Relaxed structures: Ta3NbS8

The amount of P in Ta3NbS8 was varied, by putting it in place of one S atom (site 3 of 4) in cells of 24 and 12 atoms. In each cell the atoms and the lattice relaxed.

P substituting for S (site 3 of 4) in Ta3NbS8 (C2/m), 6.25% P, relaxed in PBE+D3(BJ) (VASP):
24
Lattice="-0.4503 3.3353 5.7595 0.4492 3.3353 -5.7596 -11.897 1.6698 0.0657" pbc="T T T"
S -9.994 5.006 -4.611
S -4.154 3.338 -3.195
Ta 0.21 3.334 -2.889
S -7.3 5.001 -2.479
S -10.221 3.34 -1.748
S -10.219 6.669 -1.749
Ta -5.831 3.337 -1.401
S -1.475 3.335 -1.094
S -4.377 1.676 -0.325
S -4.377 4.999 -0.326
Nb -0.016 1.665 -0.006
Nb -0.012 5.004 -0.006
S -7.525 3.337 0.394
S -7.491 6.673 0.402
S -10.443 5.003 1.145
Ta -6.046 1.705 1.5
Ta -6.047 4.97 1.5
S -1.701 1.672 1.805
S -1.701 4.997 1.804
P -4.543 3.338 2.563
Ta -0.226 3.334 2.874
S -7.75 5.008 3.28
Ta -6.268 3.337 4.319
S -1.927 3.333 4.658

P substituting for S (site 3 of 4) in Ta3NbS8 (C2/m), 12.5% P, relaxed in PBE+D3(BJ) (VASP):
12
Lattice="0 3.3321 0 -0.4993 0 5.7621 11.8831 1.666 -0.1679" pbc="T T T"
S 4.391 1.666 0.294
S 1.436 3.332 1.065
Ta 5.835 3.332 1.426
S 10.161 3.332 1.601
P 7.327 1.666 2.499
Ta 11.625 1.666 2.678
S 4.109 3.332 3.183
S 1.188 1.666 3.938
Ta 5.59 1.666 4.236
S 9.907 1.666 4.448
S 7.011 3.332 5.351
Nb 11.356 3.332 5.559
